Relaxed structures: TaAs

In TaAs, one Ta atom in 18 was replaced by Cd, In or Pb. All runs used one cell of 36 atoms, in which the atoms and the lattice relaxed.

Cd substituting for Ta in TaAs (I41md), 1 in 18, relaxed in r2SCAN:
{"group": "Imm2", "cell": {"a": 10.331, "b": 10.426, "c": 11.753}, "sites": [["As", "2a", 0, 0, 0.4178], ["As", "2b", 0, 0.5, 0.1678], ["As", "4c", 0.1629, 0, 0.6712], ["As", "4c", 0.1698, 0.5, 0.918], ["As", "4d", 0, 0.1719, 0.1668], ["As", "4d", 0, 0.3337, 0.4178], ["As", "8e", 0.1685, 0.3362, 0.6667], ["As", "8e", 0.1726, 0.1752, 0.9151], ["Cd", "2a", 0, 0, 0.9933], ["Ta", "2b", 0, 0.5, 0.7516], ["Ta", "4c", 0.1657, 0, 0.2507], ["Ta", "4c", 0.1673, 0.5, 0.4984], ["Ta", "4d", 0, 0.1748, 0.7506], ["Ta", "4d", 0, 0.3375, 0.9999], ["Ta", "8e", 0.1642, 0.1653, 0.5023], ["Ta", "8e", 0.1655, 0.3331, 0.2494]]}

Cd substituting for Ta in TaAs (I41md), 1 in 18, relaxed in PBEsol:
{"group": "Imm2", "cell": {"a": 10.288, "b": 10.385, "c": 11.612}, "sites": [["As", "2a", 0, 0, 0.4181], ["As", "2b", 0, 0.5, 0.1686], ["As", "4c", 0.163, 0, 0.6717], ["As", "4c", 0.1701, 0.5, 0.9182], ["As", "4d", 0, 0.1708, 0.166], ["As", "4d", 0, 0.3335, 0.418], ["As", "8e", 0.1682, 0.3361, 0.6672], ["As", "8e", 0.1723, 0.1757, 0.916], ["Cd", "2a", 0, 0, 0.9894], ["Ta", "2b", 0, 0.5, 0.7515], ["Ta", "4c", 0.1654, 0, 0.2501], ["Ta", "4c", 0.1669, 0.5, 0.4982], ["Ta", "4d", 0, 0.1738, 0.7509], ["Ta", "4d", 0, 0.338, 0.9999], ["Ta", "8e", 0.164, 0.1652, 0.5023], ["Ta", "8e", 0.1656, 0.3329, 0.2489]]}

Cd substituting for Ta in TaAs (I41md), 1 in 18, relaxed in r2SCAN+rVV10:
{"group": "Imm2", "cell": {"a": 10.308, "b": 10.403, "c": 11.702}, "sites": [["As", "2a", 0, 0, 0.4179], ["As", "2b", 0, 0.5, 0.1679], ["As", "4c", 0.1629, 0, 0.6713], ["As", "4c", 0.1698, 0.5, 0.9181], ["As", "4d", 0, 0.1716, 0.1666], ["As", "4d", 0, 0.3337, 0.4179], ["As", "8e", 0.1685, 0.3362, 0.6668], ["As", "8e", 0.1725, 0.1751, 0.9153], ["Cd", "2a", 0, 0, 0.9925], ["Ta", "2b", 0, 0.5, 0.7516], ["Ta", "4c", 0.1657, 0, 0.2505], ["Ta", "4c", 0.1672, 0.5, 0.4984], ["Ta", "4d", 0, 0.1746, 0.7507], ["Ta", "4d", 0, 0.3375, 0.9998], ["Ta", "8e", 0.1642, 0.1653, 0.5023], ["Ta", "8e", 0.1654, 0.3331, 0.2493]]}

In substituting for Ta in TaAs (I41md), 1 in 18, relaxed in r2SCAN:
{"group": "Imm2", "cell": {"a": 10.339, "b": 10.429, "c": 11.749}, "sites": [["As", "2a", 0, 0, 0.4171], ["As", "2b", 0, 0.5, 0.1689], ["As", "4c", 0.1639, 0, 0.6704], ["As", "4c", 0.1701, 0.5, 0.9182], ["As", "4d", 0, 0.1714, 0.1666], ["As", "4d", 0, 0.3345, 0.4181], ["As", "8e", 0.1672, 0.3356, 0.6674], ["As", "8e", 0.1733, 0.1771, 0.9154], ["In", "2a", 0, 0, 0.9868], ["Ta", "2b", 0, 0.5, 0.7524], ["Ta", "4c", 0.1664, 0, 0.2505], ["Ta", "4c", 0.1686, 0.5, 0.4994], ["Ta", "4d", 0, 0.1716, 0.7508], ["Ta", "4d", 0, 0.3386, 0.0005], ["Ta", "8e", 0.1634, 0.1652, 0.502], ["Ta", "8e", 0.166, 0.333, 0.2495]]}

In substituting for Ta in TaAs (I41md), 1 in 18, relaxed in PBEsol:
{"group": "Imm2", "cell": {"a": 10.295, "b": 10.389, "c": 11.619}, "sites": [["As", "2a", 0, 0, 0.4173], ["As", "2b", 0, 0.5, 0.1696], ["As", "4c", 0.1639, 0, 0.671], ["As", "4c", 0.1704, 0.5, 0.9184], ["As", "4d", 0, 0.1706, 0.1662], ["As", "4d", 0, 0.3343, 0.4183], ["As", "8e", 0.1671, 0.3357, 0.6677], ["As", "8e", 0.1732, 0.1779, 0.916], ["In", "2a", 0, 0, 0.9838], ["Ta", "2b", 0, 0.5, 0.7523], ["Ta", "4c", 0.1661, 0, 0.25], ["Ta", "4c", 0.1684, 0.5, 0.499], ["Ta", "4d", 0, 0.1716, 0.7509], ["Ta", "4d", 0, 0.3389, 0.0005], ["Ta", "8e", 0.1631, 0.165, 0.5021], ["Ta", "8e", 0.1661, 0.3328, 0.2491]]}

In substituting for Ta in TaAs (I41md), 1 in 18, relaxed in r2SCAN+rVV10:
{"group": "Imm2", "cell": {"a": 10.316, "b": 10.405, "c": 11.7}, "sites": [["As", "2a", 0, 0, 0.4171], ["As", "2b", 0, 0.5, 0.169], ["As", "4c", 0.1639, 0, 0.6705], ["As", "4c", 0.1701, 0.5, 0.9182], ["As", "4d", 0, 0.1711, 0.1665], ["As", "4d", 0, 0.3344, 0.4181], ["As", "8e", 0.1672, 0.3356, 0.6675], ["As", "8e", 0.1733, 0.177, 0.9156], ["In", "2a", 0, 0, 0.9864], ["Ta", "2b", 0, 0.5, 0.7523], ["Ta", "4c", 0.1664, 0, 0.2504], ["Ta", "4c", 0.1685, 0.5, 0.4994], ["Ta", "4d", 0, 0.1715, 0.7509], ["Ta", "4d", 0, 0.3385, 0.0005], ["Ta", "8e", 0.1634, 0.1652, 0.5019], ["Ta", "8e", 0.166, 0.333, 0.2494]]}

Pb substituting for Ta in TaAs (I41md), 1 in 18, relaxed in r2SCAN:
{"group": "Imm2", "cell": {"a": 10.366, "b": 10.473, "c": 11.783}, "sites": [["As", "2a", 0, 0, 0.416], ["As", "2b", 0, 0.5, 0.1692], ["As", "4c", 0.1628, 0, 0.6718], ["As", "4c", 0.1708, 0.5, 0.9186], ["As", "4d", 0, 0.1736, 0.1683], ["As", "4d", 0, 0.3337, 0.4179], ["As", "8e", 0.1673, 0.3362, 0.6666], ["As", "8e", 0.1772, 0.1826, 0.9153], ["Pb", "2a", 0, 0, 0.9842], ["Ta", "2b", 0, 0.5, 0.7523], ["Ta", "4c", 0.1668, 0.5, 0.4986], ["Ta", "4c", 0.1672, 0, 0.2507], ["Ta", "4d", 0, 0.1741, 0.7512], ["Ta", "4d", 0, 0.3395, 0.0001], ["Ta", "8e", 0.1611, 0.1632, 0.5025], ["Ta", "8e", 0.1663, 0.3329, 0.2494]]}

Pb substituting for Ta in TaAs (I41md), 1 in 18, relaxed in PBEsol:
{"group": "Imm2", "cell": {"a": 10.31, "b": 10.436, "c": 11.656}, "sites": [["As", "2a", 0, 0, 0.4164], ["As", "2b", 0, 0.5, 0.1698], ["As", "4c", 0.1628, 0, 0.6722], ["As", "4c", 0.1709, 0.5, 0.9191], ["As", "4d", 0, 0.1722, 0.1682], ["As", "4d", 0, 0.3331, 0.418], ["As", "8e", 0.1673, 0.3365, 0.6667], ["As", "8e", 0.1766, 0.1832, 0.9156], ["Pb", "2a", 0, 0, 0.9822], ["Ta", "2b", 0, 0.5, 0.7524], ["Ta", "4c", 0.1662, 0.5, 0.4979], ["Ta", "4c", 0.1672, 0, 0.2506], ["Ta", "4d", 0, 0.1739, 0.7508], ["Ta", "4d", 0, 0.3394, 0.0005], ["Ta", "8e", 0.1609, 0.1633, 0.5028], ["Ta", "8e", 0.1663, 0.3326, 0.2489]]}

Pb substituting for Ta in TaAs (I41md), 1 in 18, relaxed in r2SCAN+rVV10:
{"group": "Imm2", "cell": {"a": 10.344, "b": 10.449, "c": 11.732}, "sites": [["As", "2a", 0, 0, 0.416], ["As", "2b", 0, 0.5, 0.1693], ["As", "4c", 0.1629, 0, 0.672], ["As", "4c", 0.1709, 0.5, 0.9186], ["As", "4d", 0, 0.1733, 0.1681], ["As", "4d", 0, 0.3336, 0.418], ["As", "8e", 0.1672, 0.3361, 0.6667], ["As", "8e", 0.1771, 0.1826, 0.9155], ["Pb", "2a", 0, 0, 0.9837], ["Ta", "2b", 0, 0.5, 0.7523], ["Ta", "4c", 0.1669, 0.5, 0.4986], ["Ta", "4c", 0.1672, 0, 0.2505], ["Ta", "4d", 0, 0.1739, 0.7513], ["Ta", "4d", 0, 0.3396, 0.0001], ["Ta", "8e", 0.1611, 0.1632, 0.5025], ["Ta", "8e", 0.1663, 0.3328, 0.2493]]}
